Magnetic moments of LiNiRuO4 (P21)

The starting structure is that of LiZnNbO4 (P4322), with Zn replaced by Ni, and Nb replaced by Ru.

VASP relaxed the atoms and the lattice in PBE+U, with PBE PAW potentials (Li_sv, O, Ni_pv, Ru_pv), a 520 eV cutoff, Gaussian smearing of 0.05 eV, U = 6.2 eV on Ni d and 4×4×3 k-points along the computed cell's own vectors. r2SCAN was run once at that geometry, with no U, from the same starting spins. The spins are collinear and spin–orbit coupling is left out, so no moment has an orbital part. An atom's moment is the part within a sphere round it, so the atoms' moments needn't add up to the cell's. In a test, such moments on V to Ni lay typically 0.2 to 0.4 μB from measured ordered moments. In a test, a search of spin orders like the one below ended with antiparallel spins for three in four known antiferromagnets, and with parallel ones for seven in eight ferromagnets.

Computing times, on virtual CPUs of a shared server
Method | k-points | Work | Runs | Total CPU time
PBE+U (VASP) | 4×4×3 | 1 cell of 28 atoms, relaxed | 20 | 56 h
r2SCAN (VASP) | 4×4×3 | 1 cell of 28 atoms, fixed geometry | 1 | 2.9 h
A total includes any relaxation, mostly from another method's geometry, and further runs for band edges, spin states, other properties or references, whose cells and meshes can differ.

The relaxed crystal lies within 0.1 Å of the higher symmetry P43. In a test of crystals so near a higher symmetry, about one in twenty had stopped over 1 meV per atom short of its minimum. The PBE+U formation energy is against the pure elements, each relaxed by the same method but with no U on Ni. It includes the fitted corrections of Wang et al. (2021) that the Materials Project uses: −0.687 eV for each O and −2.541 eV for each Ni. In a test on known compounds, such values lay typically 0.05 eV per atom from measured enthalpies, and over 0.18 in one case of ten. It doesn't show whether the crystal is stable against other compounds.

The crystal is monoclinic (P21). Its 28-atom cell in JSON:
{"lattice_angstrom": [[6.0395, -0.0076, 0.0], [-0.0076, 6.0445, 0.0], [0.0, 0.0, 8.3188]], "species": ["Li", "Li", "Li", "Li", "O", "O", "O", "O", "O", "O", "O", "O", "O", "O", "O", "O", "O", "O", "O", "O", "Ni", "Ni", "Ni", "Ni", "Ru", "Ru", "Ru", "Ru"], "fractional": [[0.233, 0.003, 0.2504], [0.9967, 0.2333, 0.0003], [0.0033, 0.7667, 0.5003], [0.767, 0.997, 0.7504], [0.2715, 0.5163, 0.484], [0.5166, 0.728, 0.734], [0.4834, 0.272, 0.234], [0.7368, 0.5201, 0.5122], [0.7285, 0.4837, 0.984], [0.0306, 0.7361, 0.247], [0.4803, 0.7368, 0.2622], [0.5197, 0.2632, 0.7622], [0.2624, 0.0307, 0.997], [0.9694, 0.2639, 0.747], [0.727, 0.0219, 0.0064], [0.273, 0.9781, 0.5064], [0.9785, 0.7283, 0.7566], [0.7376, 0.9693, 0.497], [0.0215, 0.2717, 0.2566], [0.2632, 0.4799, 0.0122], [0.2506, 0.2529, 0.6266], [0.2537, 0.7491, 0.8771], [0.7494, 0.7471, 0.1266], [0.7463, 0.2509, 0.3771], [0.7668, 0.4997, 0.7481], [0.2332, 0.5003, 0.2481], [0.5008, 0.7665, 0.4981], [0.4992, 0.2335, 0.9981]]}

Spin moments in μB, in the same order of atoms:
PBE+U: 0.00 0.00 0.00 0.00 0.07 −0.07 −0.07 0.05 0.07 0.22 −0.05 −0.05 −0.22 0.22 −0.16 −0.16 0.16 −0.22 0.16 0.05 1.79 −1.79 1.79 −1.79 1.77 1.77 −1.77 −1.77
r2SCAN: 0.00 0.00 0.00 0.00 0.10 −0.10 −0.10 0.01 0.10 0.25 −0.01 −0.01 −0.25 0.25 −0.11 −0.11 0.11 −0.25 0.11 0.01 1.65 −1.65 1.65 −1.65 1.85 1.85 −1.85 −1.85

Net spin moment of the 28-atom cell: PBE+U gives 0.00 μB, r2SCAN gives 0.00 μB
Formation energy: PBE+U gives −1.531 eV/atom
Volume: PBE+U gives 10.85 Å³ per atom

In PBE+U the state given has antiparallel spins that cancel, and a gap at the computed k-points. Its spins started with sizes of 1 μB on Ni and 2 μB on Ru. The crystal was first relaxed from a start with parallel spins, and two other patterns of signs were then tried at that geometry. The lower lay 82 meV per atom of Ni or Ru below the first state, so it was relaxed in its turn and is the one given. The first had parallel spins, with a net moment of 19.94 μB for this cell. An order that wasn't tried may lie lower. The relaxation kept the symmetry of the atoms and their starting spins. Any distortions of under 0.02 Å were then averaged out. The crystal started in the space group P4322 and ended in P21. That change may belong to this one state at 0 K, and need not be seen in a sample.